Relaxed structures from a DFT study of interstitial Ag in TiO2 (P42/mnm)

They can include metastable forms and reference structures, such as a clean host or a free molecule. Learned potentials proposed many of the starting structures, and made any amorphous part.

A periodic cell (AgO52Ti26, charge +3), relaxed in r2SCAN:
79
Lattice="9.1927 0 -2.9531 0 4.5963 -8.8593 4.5963 9.1927 0" pbc="T T T"
Ti 6.914 7.078 -10.357
O 10.07 8.41 -10.375
Ti 11.527 11.28 -10.43
O 8.219 10.108 -10.321
O 10.241 12.939 -10.328
O 8.055 5.369 -10.208
Ti 6.517 4.493 -8.878
Ti 9.411 4.584 -8.858
Ag 3.683 5.266 -8.858
O 5.862 6.208 -8.865
O 3.26 7.58 -8.883
O 7.829 7.807 -8.858
Ti 4.69 9.234 -8.899
O 5.969 10.604 -8.855
O 10.567 10.61 -8.866
O 12.43 12.309 -8.873
O 7.743 12.439 -8.855
O 1.259 6.055 -8.831
O 10.443 6.13 -8.837
Ti 9.184 9.27 -8.825
O 8.057 5.37 -7.511
O 0.914 3.755 -7.408
O 5.651 3.76 -7.405
Ti 11.479 6.906 -7.359
Ti 2.158 7.082 -7.35
O 5.513 8.327 -7.37
O 10.085 8.36 -7.374
O 3.655 9.996 -7.417
O 12.861 10.036 -7.379
O 8.256 10.102 -7.386
Ti 6.913 11.515 -7.385
Ti 6.931 7.03 -7.31
Ti 11.517 11.29 -7.311
O 3.482 5.553 -6.992
O 3.236 3.144 -5.906
O 7.796 3.141 -5.905
Ti 4.649 4.554 -5.922
Ti 9.068 4.582 -5.949
O 5.97 6.03 -5.921
O 10.51 6.036 -5.936
O 7.811 7.792 -5.885
O 3.143 7.855 -5.888
Ti 4.613 9.147 -5.891
Ti 9.171 9.16 -5.889
O 5.934 10.636 -5.916
O 10.526 10.624 -5.876
Ti 2.327 2.212 -4.466
O 10.027 3.784 -4.45
O 3.662 5.51 -4.451
O 8.199 5.487 -4.465
Ti 11.47 6.9 -4.476
O 10.108 8.318 -4.454
Ti 6.808 2.301 -4.391
O 5.486 3.73 -4.384
O 0.904 3.754 -4.413
Ti 6.781 6.849 -4.379
O 5.501 8.319 -4.425
O 8.267 10.071 -4.425
O 12.816 10.061 -4.429
O 1.26 1.472 -2.997
O 3.111 3.25 -2.978
O 7.82 3.192 -2.966
Ti 4.457 4.631 -2.982
Ti 9.064 4.723 -2.964
O 10.499 6.031 -2.991
O 7.831 7.726 -2.96
O 12.395 7.723 -2.962
O 3.199 7.766 -2.951
Ti 9.064 0.048 -2.928
O 5.976 1.432 -2.933
O 5.909 6.057 -2.931
Ti 9.24 9.149 -2.943
Ti 4.606 9.19 -2.898
O 3.467 0.932 -1.867
Ti 2.099 2.432 -1.558
O 5.497 3.755 -1.52
Ti 6.888 6.982 -1.476
O 3.617 5.44 -1.436
O 5.474 8.352 -1.44

A periodic cell (AgO52Ti26, charge +2, atomic moments summing to 0.9 μB), relaxed in r2SCAN:
79
Lattice="9.1927 0 -2.9531 0 4.5963 -8.8593 4.5963 9.1927 0" pbc="T T T"
O 8.305 5.594 -10.403
O 10.108 8.314 -10.356
Ti 11.318 11.513 -10.351
Ti 6.819 6.944 -10.341
O 8.304 10.095 -10.306
O 10.043 12.897 -10.332
Ti 9.142 4.96 -8.894
O 1.425 6.007 -8.869
O 3.193 7.827 -8.866
Ti 9.217 9.129 -8.89
O 7.816 12.414 -8.869
O 7.564 3.441 -8.842
Ti 4.546 4.69 -8.845
O 6.022 5.988 -8.849
O 10.574 6.101 -8.848
O 7.829 7.781 -8.843
Ti 4.559 9.3 -8.811
O 6.003 10.64 -8.803
O 10.606 10.59 -8.848
Ti 4.629 13.707 -8.836
Ti 2.296 6.93 -7.45
O 3.686 5.527 -7.377
Ti 6.908 6.911 -7.368
O 5.497 8.258 -7.43
O 10.126 8.296 -7.366
O 12.875 10.026 -7.402
O 8.391 10.116 -7.395
Ti 7.112 11.448 -7.394
O 5.424 3.707 -7.349
O 0.915 3.808 -7.336
O 8.313 5.565 -7.313
O 3.672 10.056 -7.337
Ti 11.306 11.542 -7.345
O 3.207 3.237 -5.898
O 7.811 3.186 -5.94
Ti 9.241 4.519 -5.934
Ti 4.616 4.679 -5.857
O 5.984 6.044 -5.897
O 10.617 6 -5.872
O 3.23 7.72 -5.899
O 7.793 7.842 -5.891
Ti 4.656 8.856 -5.864
Ti 9.277 9.124 -5.888
O 6.256 10.383 -5.898
O 10.588 10.606 -5.873
Ag 4.611 11.507 -5.886
O 8.307 0.924 -4.416
Ti 2.508 2.317 -4.393
Ti 6.964 2.295 -4.41
O 5.51 3.73 -4.438
O 10.086 3.702 -4.418
O 0.954 3.77 -4.439
O 3.702 5.506 -4.393
O 8.3 5.505 -4.44
Ti 6.992 6.886 -4.403
Ti 11.549 6.906 -4.426
O 10.114 8.299 -4.404
O 8.374 10.121 -4.411
Ti 2.321 6.868 -4.345
O 5.501 8.237 -4.345
O 1.406 1.442 -2.986
O 7.774 3.246 -2.953
Ti 9.137 4.646 -2.952
O 10.571 6.015 -2.959
Ti 4.592 9.305 -2.962
O 6.007 1.423 -2.942
O 3.249 3.214 -2.921
Ti 4.683 4.599 -2.935
O 6.038 5.988 -2.932
O 3.191 7.813 -2.928
O 7.806 7.811 -2.941
O 12.405 7.786 -2.899
Ti 9.196 9.215 -2.932
O 3.701 0.927 -1.473
Ti 2.266 2.333 -1.466
O 3.728 5.526 -1.467
Ti 6.86 6.93 -1.462
O 5.504 8.303 -1.474
O 5.511 3.732 -1.44

A periodic cell (AgO128Ti64, charge +2, atomic moments summing to 0.9 μB), relaxed in r2SCAN:
193
Lattice="-9.1927 -9.1927 0 9.1927 -9.1927 0 0 -9.1927 11.8124" pbc="T T T"
Ti -4.598 -13.791 0.023
Ti -0.008 -13.772 0.005
O -3.196 -12.397 0
O 1.393 -12.39 0.005
O -5.999 -10.591 0
Ti -4.602 -9.2 0.024
O -3.199 -7.787 0.006
O 1.396 -7.803 0.001
O -1.398 -5.99 0.001
O 3.195 -6.005 0.006
O -1.392 -1.403 0.006
Ti 0.01 -0.021 0.011
Ti -2.29 -6.869 1.442
Ti 2.282 -6.921 1.445
O -0.893 -17.484 1.469
Ti -2.292 -16.099 1.49
Ti 2.291 -16.076 1.488
O -3.693 -14.693 1.478
O 0.893 -14.695 1.469
O -5.499 -12.894 1.478
O -0.899 -12.889 1.476
O 3.688 -12.886 1.456
Ti -6.918 -11.516 1.455
Ti -2.285 -11.47 1.452
Ti 6.913 -11.535 1.487
Ti 2.278 -11.449 1.486
O -8.297 -10.097 1.477
O -3.697 -10.092 1.479
O 0.896 -10.086 1.481
O 5.503 -10.098 1.457
O -5.503 -8.295 1.478
O -0.907 -8.287 1.473
O 3.695 -8.304 1.482
O -3.695 -5.487 1.482
O 0.904 -5.505 1.473
O -0.898 -3.706 1.481
O -3.181 -17.002 2.946
O 3.181 -15.176 2.946
Ti 4.557 -13.768 2.9
O -3.206 -12.403 2.936
O 1.413 -12.407 2.946
O -5.99 -10.584 2.936
O 7.777 -10.578 2.946
Ti 4.631 -9.22 2.897
O -3.225 -7.787 2.927
O 3.217 -6.004 2.928
Ti -0.011 -18.38 2.959
O 1.396 -16.987 2.952
O -1.398 -15.192 2.953
Ti -4.59 -13.795 2.953
Ti 0.002 -13.797 2.953
O -7.778 -12.387 2.953
O 5.982 -12.392 2.957
O -1.415 -10.601 2.953
O 3.208 -10.592 2.958
Ti -4.614 -9.191 2.954
Ti -0.044 -9.132 2.955
O 1.389 -7.779 2.992
O -1.394 -6.015 2.992
Ti 0.032 -4.669 2.952
O 0.908 -19.278 4.423
O -0.898 -17.488 4.435
O 3.701 -17.483 4.43
Ti -2.297 -16.093 4.434
Ti 2.293 -16.093 4.434
O -3.704 -14.697 4.428
O 0.897 -14.691 4.432
O 5.424 -14.711 4.401
O -5.502 -12.887 4.425
O -0.911 -12.9 4.422
O 3.697 -12.884 4.437
O 8.304 -12.821 4.371
Ti -6.863 -11.451 4.38
Ti -2.339 -11.531 4.38
Ti 2.319 -11.521 4.419
Ti 6.857 -11.46 4.418
O 0.884 -10.158 4.375
O -3.693 -10.099 4.425
O 5.494 -10.101 4.437
O 3.769 -8.275 4.403
Ti -2.463 -6.885 4.388
Ti 2.467 -6.932 4.388
O -0.938 -8.365 4.454
O 0.922 -5.423 4.463
Ti -0.028 -22.631 5.892
O 1.399 -21.491 5.905
O -1.39 -19.798 5.906
Ti 0.007 -18.393 5.91
O -3.188 -16.999 5.906
O 1.401 -16.989 5.906
O -5.995 -15.184 5.903
O -1.402 -15.19 5.905
O 3.188 -15.18 5.905
O 7.551 -14.963 5.904
Ti -4.587 -13.76 5.902
Ti -0.006 -13.788 5.9
Ti 4.579 -13.772 5.9
O -3.22 -12.401 5.906
O 1.389 -12.382 5.904
O 6.006 -12.417 5.904
O -1.403 -10.688 5.905
O -5.974 -10.587 5.906
O 3.186 -10.569 5.906
Ti 0.024 -9.55 5.912
Ti -4.607 -9.232 5.908
Ti 4.615 -9.218 5.915
O 1.642 -8.025 5.906
O -3.2 -7.803 5.907
Ag 0 -6.898 5.906
O -0.927 -8.368 7.349
O -0.886 -22.023 7.435
Ti -2.318 -20.662 7.391
Ti 2.336 -20.655 7.431
O -3.697 -19.296 7.374
O 0.909 -19.279 7.389
O -5.424 -17.468 7.409
O -0.898 -17.488 7.378
O 3.702 -17.483 7.382
Ti -6.729 -16.1 7.422
Ti -2.293 -16.087 7.378
Ti 2.297 -16.088 7.377
Ti 6.727 -16.067 7.424
O -3.702 -14.697 7.381
O 0.897 -14.691 7.376
O 5.425 -14.713 7.408
O -8.255 -14.623 7.359
O -5.502 -12.889 7.385
O -0.909 -12.901 7.388
O 3.698 -12.886 7.373
Ti -2.329 -11.538 7.431
Ti 2.334 -11.526 7.392
O 0.886 -10.164 7.438
O -3.691 -10.099 7.386
O -7.8 -16.972 8.819
O 7.801 -15.208 8.819
Ti 0.039 -23.051 8.853
O -3.208 -21.587 8.853
O 1.414 -21.579 8.858
O -1.414 -19.773 8.864
O 3.204 -19.777 8.873
Ti -4.559 -18.41 8.912
Ti -0.002 -18.382 8.856
Ti 4.585 -18.388 8.856
O -3.181 -17.003 8.865
O 1.397 -16.987 8.858
O 5.972 -16.983 8.883
O -5.968 -15.199 8.884
O -1.397 -15.191 8.858
O 3.18 -15.177 8.865
Ti -4.578 -13.795 8.858
Ti 0.01 -13.799 8.851
Ti 4.564 -13.77 8.912
O -3.204 -12.403 8.876
O 1.415 -12.408 8.864
O -1.416 -10.599 8.857
O 3.209 -10.594 8.853
Ti -0.029 -9.126 8.857
O 0.906 -23.892 10.338
O -0.897 -22.093 10.33
O 3.696 -22.087 10.332
Ti -2.278 -20.729 10.324
O 0.898 -19.29 10.335
O 5.497 -19.285 10.333
O -5.497 -17.499 10.329
O -0.894 -17.484 10.341
O 3.69 -17.486 10.333
O 8.288 -17.481 10.337
Ti -2.291 -16.103 10.322
Ti 2.291 -16.08 10.322
O -3.69 -14.691 10.333
O 0.892 -14.695 10.342
O 5.497 -14.683 10.329
O -0.897 -12.888 10.333
Ti 2.28 -11.453 10.323
O 0.898 -10.088 10.328
Ti 2.283 -20.71 10.358
O -3.689 -19.293 10.355
Ti -6.904 -16.116 10.369
Ti 6.91 -16.066 10.367
O 3.689 -12.888 10.353
Ti -2.275 -11.467 10.356
O -1.397 -24.376 11.81
O -1.394 -19.789 11.806
O 3.195 -19.782 11.81
Ti 0.008 -18.406 11.803
Ti 4.595 -18.386 11.786
O -7.796 -16.996 11.81
O 5.996 -16.981 11.805
O -5.995 -15.198 11.805
Ti -4.591 -13.785 11.788
Ti -0.011 -13.771 11.798
O -3.195 -12.395 11.81
O 1.392 -12.39 11.805

A periodic cell (AgO52Ti26, charge +3), relaxed in HSE06:
79
Lattice="9.1927 0 -2.9531 0 4.5963 -8.8593 4.5963 9.1927 0" pbc="T T T"
Ti 6.902 7.029 -10.4
O 10.143 12.901 -10.38
O 8.246 5.504 -10.289
O 10.111 8.346 -10.327
O 8.278 10.052 -10.349
Ti 11.479 11.374 -10.279
Ag 2.297 4.605 -8.865
Ti 5.01 4.619 -8.882
Ti 9.313 4.6 -8.913
O 10.626 6.016 -8.896
O 6.07 6.057 -8.852
O 1.247 6.191 -8.868
O 3.206 7.813 -8.86
O 7.817 7.824 -8.863
Ti 4.602 9.205 -8.858
O 5.991 10.59 -8.861
O 7.943 12.207 -8.855
O 12.351 12.374 -8.854
Ti 9.226 9.14 -8.802
O 10.584 10.595 -8.838
O 3.631 5.43 -7.555
O 8.298 5.518 -7.371
Ti 6.992 6.931 -7.36
O 5.509 8.329 -7.385
O 10.107 8.303 -7.378
O 8.279 10.039 -7.368
O 3.703 10.078 -7.369
Ti 11.606 11.496 -7.393
O 5.376 12.85 -7.359
O 5.559 3.743 -7.343
Ti 2.27 7.08 -7.327
O 12.93 10.087 -7.345
Ti 6.906 11.274 -7.341
Ti 9.097 4.585 -5.98
O 3.166 3.184 -5.945
O 7.807 3.195 -5.905
Ti 4.538 4.513 -5.908
O 5.972 6.047 -5.924
O 10.6 6.01 -5.932
O 3.221 7.805 -5.897
O 7.79 7.798 -5.882
Ti 4.634 9.122 -5.914
O 6.009 10.562 -5.871
O 10.579 10.61 -5.914
Ti 9.283 9.218 -5.828
O 5.454 3.712 -4.47
O 3.702 5.496 -4.461
Ti 6.849 6.899 -4.508
Ti 11.403 6.876 -4.454
O 12.825 10.064 -4.476
Ti 2.278 2.292 -4.416
Ti 6.78 2.302 -4.424
O 0.886 3.698 -4.434
O 10.108 3.764 -4.447
O 8.281 5.5 -4.437
Ti 2.323 6.88 -4.374
O 5.492 8.307 -4.405
O 10.09 8.289 -4.44
O 8.307 10.102 -4.427
O 6.04 1.435 -2.959
O 3.183 3.241 -2.993
O 7.802 3.21 -2.979
Ti 4.554 4.683 -2.951
Ti 9.17 4.656 -3.017
O 5.971 5.997 -2.967
O 10.572 5.984 -2.951
O 12.318 7.755 -2.963
Ti 4.625 9.241 -2.954
O 1.433 1.426 -2.92
O 3.229 7.76 -2.937
O 7.764 7.79 -2.912
Ti 9.062 9.189 -2.899
Ti 13.375 9.198 -2.934
O 3.815 0.962 -1.502
Ti 2.3 2.527 -1.522
O 5.49 3.731 -1.493
O 3.687 5.478 -1.48
Ti 6.94 6.72 -1.543
O 5.556 8.375 -1.311

A periodic cell (AgO52Ti26, charge +2, net moment 1 μB), relaxed in HSE06:
79
Lattice="9.1927 0 -2.9531 0 4.5963 -8.8593 4.5963 9.1927 0" pbc="T T T"
O 8.301 5.543 -10.351
O 10.021 8.336 -10.369
Ti 11.71 11.482 -10.396
Ti 6.838 6.89 -10.329
O 10.017 12.701 -10.326
O 8.393 10.313 -10.226
Ag 4.028 5.371 -8.871
O 1.43 5.992 -8.862
O 6.05 6.072 -8.867
O 3.163 7.766 -8.858
O 7.763 7.836 -8.858
Ti 4.538 9.137 -8.918
O 5.96 10.554 -8.868
O 10.665 10.572 -8.864
Ti 9.292 11.845 -8.859
O 12.388 12.417 -8.861
O 7.573 12.473 -8.864
Ti 9.199 4.67 -8.832
O 10.498 6.099 -8.827
Ti 9.166 8.982 -8.803
O 8.413 10.3 -7.527
O 5.427 3.509 -7.391
O 0.832 3.713 -7.373
O 8.285 5.52 -7.369
Ti 6.844 6.847 -7.365
O 5.435 8.258 -7.375
O 3.728 10.089 -7.395
O 12.912 10.103 -7.385
Ti 2.18 6.991 -7.341
O 10.039 8.31 -7.337
Ti 6.671 11.484 -7.345
Ti 11.719 11.511 -7.309
O 3.566 5.639 -6.958
O 3.129 3.187 -5.922
O 7.787 3.253 -5.867
Ti 4.617 4.582 -5.929
Ti 9.223 4.644 -5.929
O 6.03 5.946 -5.917
O 10.595 6.016 -5.905
O 3.094 7.9 -5.874
O 7.731 7.858 -5.925
Ti 4.623 9.096 -5.914
Ti 9.271 9.332 -5.891
O 5.97 10.572 -5.905
O 10.657 10.604 -5.876
Ti 2.362 2.323 -4.459
Ti 6.965 6.996 -4.481
O 10.058 8.317 -4.479
O 8.292 10.12 -4.471
O 8.311 0.95 -4.416
Ti 6.858 2.369 -4.353
O 0.851 3.75 -4.441
O 5.428 3.674 -4.396
O 10.027 3.767 -4.396
O 3.695 5.525 -4.415
O 8.307 5.569 -4.43
Ti 2.367 6.902 -4.407
Ti 11.412 6.919 -4.443
O 5.449 8.288 -4.425
O 1.304 1.475 -2.985
O 3.069 3.302 -2.995
Ti 4.525 4.611 -2.967
O 5.979 5.976 -2.971
O 10.628 6.009 -2.973
O 3.164 7.822 -2.958
O 7.737 7.798 -2.963
O 12.376 7.834 -2.98
Ti 9.14 0.102 -2.948
O 6.047 1.371 -2.946
O 7.743 3.302 -2.934
Ti 9.103 4.763 -2.932
Ti 4.574 9.221 -2.936
Ti 9.164 9.155 -2.93
O 3.582 1.063 -1.921
Ti 2.108 2.395 -1.554
O 5.427 3.676 -1.491
O 3.688 5.501 -1.468
Ti 6.662 6.862 -1.542
O 5.434 8.311 -1.497

A periodic cell (AgO52Ti26, charge +1), relaxed in HSE06:
79
Lattice="9.1927 0 -2.9531 0 4.5963 -8.8593 4.5963 9.1927 0" pbc="T T T"
O 8.332 5.556 -10.377
O 10.027 8.337 -10.37
Ti 11.698 11.492 -10.393
Ti 6.886 6.93 -10.331
O 10.016 12.693 -10.342
O 8.395 10.32 -10.234
Ag 4.291 5.379 -8.857
O 1.39 6.004 -8.872
O 6.285 6.034 -8.87
O 3.135 7.79 -8.862
O 7.775 7.914 -8.853
Ti 4.505 9.141 -8.922
O 5.939 10.537 -8.868
O 10.653 10.593 -8.865
Ti 9.272 11.883 -8.857
O 7.544 12.425 -8.867
O 12.377 12.429 -8.859
Ti 9.191 4.699 -8.832
O 10.455 6.123 -8.805
Ti 9.209 9.014 -8.817
O 8.414 10.315 -7.516
O 5.426 3.501 -7.37
O 0.83 3.711 -7.362
Ti 2.21 6.923 -7.372
Ti 6.887 6.875 -7.366
O 5.424 8.239 -7.388
O 3.719 10.09 -7.39
O 12.893 10.096 -7.397
O 8.312 5.532 -7.333
O 10.05 8.326 -7.33
Ti 6.675 11.472 -7.35
Ti 11.709 11.515 -7.309
O 3.454 5.599 -6.946
O 3.116 3.184 -5.917
O 7.791 3.243 -5.867
Ti 4.58 4.62 -5.944
Ti 9.237 4.624 -5.913
O 6.002 5.965 -5.935
O 10.598 6.018 -5.901
O 3.097 7.891 -5.879
O 7.749 7.865 -5.902
Ti 4.617 9.078 -5.92
Ti 9.255 9.321 -5.881
O 5.965 10.558 -5.907
O 10.654 10.603 -5.872
Ti 2.334 2.336 -4.461
O 0.852 3.749 -4.452
Ti 6.96 6.972 -4.466
O 10.055 8.327 -4.468
O 8.284 10.13 -4.472
O 8.291 0.932 -4.414
Ti 6.831 2.356 -4.357
O 5.423 3.677 -4.409
O 10.036 3.77 -4.396
O 3.69 5.53 -4.404
O 8.304 5.564 -4.433
Ti 2.359 6.915 -4.412
Ti 11.397 6.935 -4.45
O 5.444 8.284 -4.425
Ti 9.147 0.08 -2.955
O 1.259 1.493 -2.999
O 3.071 3.294 -2.997
O 7.759 3.302 -2.955
Ti 4.521 4.589 -2.972
O 5.98 5.96 -2.975
O 10.634 6.009 -2.977
O 3.155 7.827 -2.959
O 7.726 7.792 -2.971
O 12.378 7.829 -2.977
O 6.021 1.395 -2.928
Ti 9.139 4.736 -2.938
Ti 4.574 9.236 -2.94
Ti 9.116 9.197 -2.907
O 3.476 1.028 -1.918
Ti 2.142 2.334 -1.531
O 5.419 3.658 -1.478
O 3.689 5.502 -1.478
Ti 6.668 6.84 -1.53
O 5.435 8.304 -1.51

A periodic cell (AgO52Ti26, charge +3), relaxed in DD-RSH-CAM:
79
Lattice="9.1927 0 -2.9531 0 4.5963 -8.8593 4.5963 9.1927 0" pbc="T T T"
Ti 6.904 7.024 -10.397
O 8.282 10.051 -10.35
O 10.139 12.902 -10.367
O 8.247 5.501 -10.304
O 10.107 8.348 -10.325
Ti 11.478 11.38 -10.28
Ag 2.297 4.603 -8.863
Ti 5 4.641 -8.884
Ti 9.295 4.607 -8.907
O 10.626 6.024 -8.898
O 6.078 6.059 -8.855
O 1.274 6.192 -8.867
O 3.199 7.82 -8.862
O 7.814 7.823 -8.861
Ti 4.601 9.204 -8.859
O 5.997 10.582 -8.859
O 7.916 12.206 -8.856
O 12.351 12.367 -8.854
Ti 9.218 9.145 -8.805
O 10.589 10.592 -8.838
O 3.638 5.433 -7.55
O 5.553 3.747 -7.357
O 8.303 5.514 -7.378
Ti 6.984 6.936 -7.356
O 5.503 8.331 -7.381
O 10.101 8.305 -7.377
O 8.283 10.039 -7.364
O 3.703 10.074 -7.37
Ti 11.589 11.491 -7.387
O 5.379 12.861 -7.366
Ti 2.269 7.086 -7.329
O 12.93 10.087 -7.344
Ti 6.906 11.278 -7.338
Ti 9.105 4.588 -5.974
O 3.167 3.175 -5.944
O 7.803 3.195 -5.909
Ti 4.547 4.521 -5.911
O 5.983 6.047 -5.922
O 10.602 6.013 -5.932
O 3.214 7.808 -5.899
O 7.788 7.794 -5.883
Ti 4.627 9.134 -5.91
O 6.013 10.564 -5.873
O 10.584 10.611 -5.909
Ti 9.277 9.214 -5.836
O 5.454 3.714 -4.472
O 10.104 3.764 -4.45
O 3.706 5.492 -4.462
Ti 6.855 6.905 -4.495
Ti 11.409 6.87 -4.46
O 12.83 10.059 -4.46
Ti 2.283 2.296 -4.42
Ti 6.798 2.306 -4.428
O 0.884 3.704 -4.442
O 8.287 5.497 -4.44
Ti 2.322 6.88 -4.385
O 5.487 8.31 -4.403
O 10.084 8.292 -4.435
O 8.31 10.095 -4.421
O 6.04 1.442 -2.959
O 3.18 3.239 -2.99
O 7.798 3.213 -2.978
Ti 4.563 4.671 -2.954
Ti 9.174 4.651 -3.013
O 5.98 5.995 -2.967
O 10.575 5.984 -2.953
O 12.307 7.751 -2.959
Ti 4.62 9.241 -2.951
O 1.433 1.435 -2.922
O 3.22 7.761 -2.938
O 7.763 7.781 -2.91
Ti 9.078 9.182 -2.908
Ti 13.384 9.172 -2.93
O 3.811 0.948 -1.496
Ti 2.298 2.522 -1.526
O 5.491 3.734 -1.493
O 3.691 5.476 -1.484
Ti 6.936 6.714 -1.538
O 5.548 8.373 -1.316

A periodic cell (AgO52Ti26, charge +2, net moment 1 μB), relaxed in DD-RSH-CAM:
79
Lattice="9.1927 0 -2.9531 0 4.5963 -8.8593 4.5963 9.1927 0" pbc="T T T"
O 8.303 5.538 -10.353
O 10.026 8.34 -10.36
Ti 11.701 11.482 -10.4
Ti 6.845 6.891 -10.334
O 10.005 12.693 -10.324
O 8.395 10.3 -10.228
Ag 4.038 5.388 -8.872
O 1.429 6.001 -8.863
O 6.06 6.102 -8.865
O 3.164 7.764 -8.857
O 7.77 7.832 -8.854
Ti 4.541 9.139 -8.911
O 5.947 10.57 -8.869
O 10.663 10.585 -8.865
Ti 9.292 11.84 -8.855
O 12.394 12.405 -8.86
O 7.577 12.453 -8.864
Ti 9.19 4.665 -8.829
O 10.498 6.101 -8.828
Ti 9.147 8.987 -8.806
O 8.416 10.296 -7.536
O 5.419 3.501 -7.394
O 0.835 3.718 -7.371
O 8.283 5.517 -7.369
Ti 6.845 6.859 -7.358
O 5.433 8.27 -7.372
O 3.721 10.088 -7.396
O 12.909 10.102 -7.38
Ti 2.179 6.992 -7.333
O 10.04 8.318 -7.343
Ti 6.672 11.494 -7.348
Ti 11.711 11.507 -7.307
O 3.564 5.637 -6.961
O 3.125 3.18 -5.92
O 7.79 3.245 -5.873
Ti 4.598 4.584 -5.924
Ti 9.216 4.652 -5.93
O 6.024 5.952 -5.92
O 10.595 6.022 -5.903
O 7.732 7.843 -5.915
O 3.101 7.89 -5.871
Ti 4.613 9.108 -5.913
Ti 9.287 9.32 -5.889
O 5.966 10.58 -5.909
O 10.658 10.604 -5.876
Ti 2.354 2.312 -4.46
Ti 6.951 6.98 -4.478
O 10.065 8.323 -4.478
O 8.294 10.114 -4.476
O 8.314 0.94 -4.416
Ti 6.858 2.371 -4.355
O 5.434 3.681 -4.398
O 0.85 3.759 -4.441
O 10.032 3.77 -4.403
O 3.694 5.516 -4.412
O 8.307 5.562 -4.424
Ti 2.36 6.895 -4.408
Ti 11.429 6.919 -4.445
O 5.45 8.298 -4.43
O 1.306 1.477 -2.984
O 3.075 3.291 -2.999
Ti 4.531 4.606 -2.963
O 5.971 5.983 -2.963
O 10.629 6.014 -2.976
O 3.167 7.815 -2.96
O 7.734 7.793 -2.967
O 12.379 7.829 -2.975
Ti 9.148 0.106 -2.95
O 6.044 1.385 -2.944
O 7.748 3.294 -2.938
Ti 9.125 4.753 -2.936
Ti 4.578 9.221 -2.94
Ti 9.146 9.152 -2.937
O 3.579 1.058 -1.92
Ti 2.12 2.402 -1.559
O 5.429 3.686 -1.487
O 3.687 5.493 -1.47
Ti 6.667 6.869 -1.538
O 5.438 8.313 -1.497

A periodic cell (AgO52Ti26, charge +1), relaxed in DD-RSH-CAM:
79
Lattice="9.1927 0 -2.9531 0 4.5963 -8.8593 4.5963 9.1927 0" pbc="T T T"
O 8.332 5.548 -10.374
O 10.033 8.344 -10.364
Ti 11.689 11.49 -10.398
Ti 6.893 6.93 -10.335
O 10.007 12.688 -10.34
O 8.396 10.306 -10.237
Ag 4.304 5.383 -8.863
O 1.389 6.012 -8.871
O 6.292 6.069 -8.866
O 3.14 7.782 -8.861
O 7.786 7.909 -8.852
Ti 4.513 9.141 -8.916
O 5.925 10.551 -8.869
O 10.647 10.606 -8.865
Ti 9.273 11.883 -8.854
O 7.545 12.401 -8.868
O 12.381 12.417 -8.858
Ti 9.185 4.692 -8.828
O 10.458 6.121 -8.807
Ti 9.191 9.022 -8.821
O 8.416 10.308 -7.522
O 5.419 3.496 -7.373
O 0.833 3.715 -7.363
Ti 2.211 6.924 -7.365
Ti 6.891 6.886 -7.358
O 5.427 8.253 -7.383
O 3.711 10.087 -7.39
O 12.889 10.094 -7.391
Ti 6.674 11.479 -7.351
O 8.311 5.527 -7.335
O 10.053 8.334 -7.337
Ti 11.702 11.513 -7.306
O 3.454 5.602 -6.944
O 3.109 3.179 -5.916
O 7.792 3.237 -5.873
Ti 4.561 4.624 -5.938
Ti 9.23 4.633 -5.912
O 6 5.972 -5.938
O 10.597 6.024 -5.899
O 3.103 7.882 -5.875
O 7.754 7.853 -5.894
Ti 4.607 9.09 -5.917
Ti 9.267 9.309 -5.881
O 5.96 10.565 -5.91
O 10.655 10.604 -5.869
Ti 2.325 2.329 -4.461
Ti 11.411 6.938 -4.451
Ti 6.948 6.958 -4.463
O 10.061 8.331 -4.469
O 8.287 10.125 -4.478
O 8.295 0.924 -4.414
Ti 6.83 2.36 -4.361
O 5.427 3.684 -4.407
O 0.852 3.756 -4.45
O 10.04 3.771 -4.403
O 3.688 5.522 -4.401
O 8.304 5.557 -4.429
Ti 2.348 6.911 -4.414
O 5.445 8.293 -4.43
Ti 9.151 0.087 -2.956
O 1.26 1.493 -2.998
O 3.077 3.284 -3.001
O 7.764 3.296 -2.957
Ti 4.522 4.587 -2.968
O 5.974 5.967 -2.97
O 10.636 6.014 -2.98
O 3.157 7.818 -2.96
O 7.723 7.787 -2.973
O 12.38 7.825 -2.972
O 6.021 1.409 -2.928
Ti 9.159 4.723 -2.943
Ti 4.577 9.235 -2.943
Ti 9.099 9.196 -2.918
O 3.469 1.024 -1.927
Ti 2.155 2.338 -1.535
O 5.424 3.669 -1.475
O 3.687 5.492 -1.478
Ti 6.671 6.846 -1.527
O 5.438 8.307 -1.509
